Relaxed structures: SnPt15Al8

A second Sn atom was put on Pt sites at different distances from the first, in Sn-doped Pt2Al. All runs used one cell of 24 atoms, in which the atoms and the lattice relaxed.

SnPt15Al8 (Cm), relaxed in r2SCAN:
{"group": "Cm", "cell": {"a": 10.822, "b": 8.215, "c": 9.625, "beta": 123.33}, "sites": [["Al", "2a", 0.0812, 0, 0.6033], ["Al", "2a", 0.0955, 0.5, 0.6307], ["Al", "2a", 0.47, 0.5, 0.887], ["Al", "2a", 0.4767, 0, 0.8955], ["Al", "4b", 0.1833, 0.233, 0.3998], ["Al", "4b", 0.2546, 0.2594, 0.0966], ["Pt", "2a", 0.1988, 0, 0.1989], ["Pt", "2a", 0.2011, 0.5, 0.2166], ["Pt", "2a", 0.2591, 0, 0.9317], ["Pt", "2a", 0.2638, 0.5, 0.9398], ["Pt", "2a", 0.3272, 0.5, 0.5641], ["Pt", "2a", 0.3426, 0, 0.5759], ["Pt", "2a", 0.496, 0.5, 0.2939], ["Pt", "4b", 0.0455, 0.2481, 0.7925], ["Pt", "4b", 0.2531, 0.2473, 0.7054], ["Pt", "4b", 0.4345, 0.2417, 0.4336], ["Pt", "4b", 0.4841, 0.2518, 0.069], ["Sn", "2a", 0.4779, 0, 0.2688]]}

SnPt15Al8 (Cm), relaxed in PBEsol:
{"group": "Cm", "cell": {"a": 10.77, "b": 8.186, "c": 9.593, "beta": 123.24}, "sites": [["Al", "2a", 0.0826, 0, 0.6022], ["Al", "2a", 0.0965, 0.5, 0.6275], ["Al", "2a", 0.4734, 0.5, 0.8887], ["Al", "2a", 0.4781, 0, 0.8965], ["Al", "4b", 0.1817, 0.2332, 0.4009], ["Al", "4b", 0.2534, 0.2603, 0.0961], ["Pt", "2a", 0.1992, 0, 0.2016], ["Pt", "2a", 0.2015, 0.5, 0.2202], ["Pt", "2a", 0.2583, 0, 0.9318], ["Pt", "2a", 0.2634, 0.5, 0.9375], ["Pt", "2a", 0.3284, 0.5, 0.5665], ["Pt", "2a", 0.343, 0, 0.5761], ["Pt", "2a", 0.4922, 0.5, 0.2895], ["Pt", "4b", 0.045, 0.2487, 0.7897], ["Pt", "4b", 0.2552, 0.2466, 0.7085], ["Pt", "4b", 0.434, 0.243, 0.4337], ["Pt", "4b", 0.4841, 0.2522, 0.0683], ["Sn", "2a", 0.4763, 0, 0.2677]]}

SnPt7Al4 (Cm), close pair, relaxed in r2SCAN:
{"group": "Cm", "cell": {"a": 10.969, "b": 7.834, "c": 10.265, "beta": 122.13}, "sites": [["Al", "2a", 0.2177, 0.5, 0.375], ["Al", "2a", 0.2601, 0, 0.4182], ["Al", "2a", 0.342, 0, 0.1247], ["Al", "2a", 0.3576, 0.5, 0.1158], ["Al", "4b", 0.4168, 0.213, 0.9249], ["Al", "4b", 0.487, 0.2713, 0.5583], ["Pt", "2a", 0.0224, 0.5, 0.4444], ["Pt", "2a", 0.0251, 0, 0.4064], ["Pt", "2a", 0.0724, 0, 0.0542], ["Pt", "2a", 0.1136, 0.5, 0.0851], ["Pt", "2a", 0.174, 0, 0.7321], ["Pt", "2a", 0.4329, 0, 0.7464], ["Pt", "4b", 0.0231, 0.2585, 0.2163], ["Pt", "4b", 0.1965, 0.2494, 0.946], ["Pt", "4b", 0.2515, 0.2607, 0.568], ["Pt", "4b", 0.3014, 0.2407, 0.2789], ["Sn", "2a", 0.1804, 0.5, 0.7598], ["Sn", "2a", 0.4489, 0.5, 0.753]]}

SnPt7Al4 (Cm), close pair, relaxed in PBEsol:
{"group": "Cm", "cell": {"a": 10.928, "b": 7.885, "c": 10.06, "beta": 122.55}, "sites": [["Al", "2a", 0.2255, 0.5, 0.3815], ["Al", "2a", 0.2453, 0, 0.4065], ["Al", "2a", 0.3403, 0, 0.1155], ["Al", "2a", 0.3565, 0.5, 0.1168], ["Al", "4b", 0.4147, 0.2101, 0.9172], ["Al", "4b", 0.4895, 0.2605, 0.5669], ["Pt", "2a", 0.0174, 0, 0.4122], ["Pt", "2a", 0.0215, 0.5, 0.4371], ["Pt", "2a", 0.0753, 0, 0.0613], ["Pt", "2a", 0.1101, 0.5, 0.0834], ["Pt", "2a", 0.1901, 0, 0.7434], ["Pt", "2a", 0.4375, 0, 0.7235], ["Pt", "4b", 0.0233, 0.2571, 0.2189], ["Pt", "4b", 0.1885, 0.2514, 0.9421], ["Pt", "4b", 0.248, 0.261, 0.5765], ["Pt", "4b", 0.3005, 0.2404, 0.2787], ["Sn", "2a", 0.195, 0.5, 0.7644], ["Sn", "2a", 0.4567, 0.5, 0.7541]]}

SnPt7Al4 (Cm), middle pair, relaxed in r2SCAN:
{"group": "Cm", "cell": {"a": 10.966, "b": 8.004, "c": 9.908, "beta": 121.86}, "sites": [["Al", "2a", 0.0133, 0, 0.9331], ["Al", "2a", 0.0858, 0.5, 0.6328], ["Al", "2a", 0.1019, 0, 0.5765], ["Al", "2a", 0.4516, 0, 0.8705], ["Al", "4b", 0.1622, 0.2192, 0.3846], ["Al", "4b", 0.2467, 0.2824, 0.0913], ["Pt", "2a", 0.2037, 0, 0.2176], ["Pt", "2a", 0.208, 0.5, 0.2786], ["Pt", "2a", 0.2641, 0, 0.9475], ["Pt", "2a", 0.2756, 0.5, 0.9193], ["Pt", "2a", 0.3366, 0, 0.5649], ["Pt", "2a", 0.4561, 0.5, 0.2571], ["Pt", "4b", 0.0491, 0.2482, 0.7968], ["Pt", "4b", 0.2516, 0.2517, 0.6966], ["Pt", "4b", 0.4402, 0.2432, 0.4377], ["Pt", "4b", 0.4935, 0.2419, 0.0665], ["Sn", "2a", 0.3549, 0.5, 0.5954], ["Sn", "2a", 0.462, 0, 0.2595]]}

SnPt7Al4 (Cm), middle pair, relaxed in PBEsol:
{"group": "Cm", "cell": {"a": 10.914, "b": 8.012, "c": 9.83, "beta": 122.06}, "sites": [["Al", "2a", 0.0116, 0, 0.93], ["Al", "2a", 0.0866, 0.5, 0.6281], ["Al", "2a", 0.1035, 0, 0.5843], ["Al", "2a", 0.4622, 0, 0.8785], ["Al", "4b", 0.1619, 0.2189, 0.386], ["Al", "4b", 0.247, 0.2804, 0.0918], ["Pt", "2a", 0.2026, 0, 0.2176], ["Pt", "2a", 0.2051, 0.5, 0.2715], ["Pt", "2a", 0.2633, 0, 0.9431], ["Pt", "2a", 0.2737, 0.5, 0.9189], ["Pt", "2a", 0.3387, 0, 0.5686], ["Pt", "2a", 0.4571, 0.5, 0.2584], ["Pt", "4b", 0.049, 0.2467, 0.793], ["Pt", "4b", 0.2554, 0.2511, 0.7017], ["Pt", "4b", 0.4374, 0.245, 0.4368], ["Pt", "4b", 0.491, 0.2435, 0.0655], ["Sn", "2a", 0.3508, 0.5, 0.5911], ["Sn", "2a", 0.4616, 0, 0.2601]]}

SnPt7Al4 (Cm), far pair, relaxed in r2SCAN:
{"group": "Cm", "cell": {"a": 10.921, "b": 8.176, "c": 9.683, "beta": 122.19}, "sites": [["Al", "2a", 0.0009, 0.5, 0.9334], ["Al", "2a", 0.0727, 0, 0.5981], ["Al", "2a", 0.1249, 0.5, 0.6216], ["Al", "2a", 0.4838, 0.5, 0.8913], ["Al", "4b", 0.1662, 0.2483, 0.3884], ["Al", "4b", 0.2512, 0.2671, 0.0943], ["Pt", "2a", 0.1985, 0, 0.2105], ["Pt", "2a", 0.2006, 0.5, 0.2348], ["Pt", "2a", 0.2563, 0, 0.9312], ["Pt", "2a", 0.2668, 0.5, 0.9282], ["Pt", "2a", 0.336, 0.5, 0.5773], ["Pt", "2a", 0.4834, 0.5, 0.2854], ["Pt", "4b", 0.0461, 0.2611, 0.794], ["Pt", "4b", 0.2513, 0.2315, 0.6977], ["Pt", "4b", 0.4326, 0.2391, 0.4356], ["Pt", "4b", 0.4835, 0.2584, 0.0669], ["Sn", "2a", 0.3545, 0, 0.582], ["Sn", "2a", 0.4599, 0, 0.2524]]}

SnPt7Al4 (Cm), far pair, relaxed in PBEsol:
{"group": "Cm", "cell": {"a": 10.891, "b": 8.115, "c": 9.653, "beta": 122.0}, "sites": [["Al", "2a", 0.0033, 0.5, 0.9328], ["Al", "2a", 0.0757, 0, 0.5971], ["Al", "2a", 0.1231, 0.5, 0.6175], ["Al", "2a", 0.4873, 0.5, 0.8926], ["Al", "4b", 0.1633, 0.248, 0.3914], ["Al", "4b", 0.2502, 0.2684, 0.0935], ["Pt", "2a", 0.1961, 0, 0.2105], ["Pt", "2a", 0.1995, 0.5, 0.2384], ["Pt", "2a", 0.2579, 0, 0.9315], ["Pt", "2a", 0.2675, 0.5, 0.9257], ["Pt", "2a", 0.3386, 0.5, 0.5801], ["Pt", "2a", 0.4791, 0.5, 0.2808], ["Pt", "4b", 0.048, 0.2608, 0.7902], ["Pt", "4b", 0.2575, 0.2332, 0.7052], ["Pt", "4b", 0.4273, 0.2422, 0.4323], ["Pt", "4b", 0.4837, 0.2577, 0.0666], ["Sn", "2a", 0.3544, 0, 0.5814], ["Sn", "2a", 0.4576, 0, 0.2531]]}
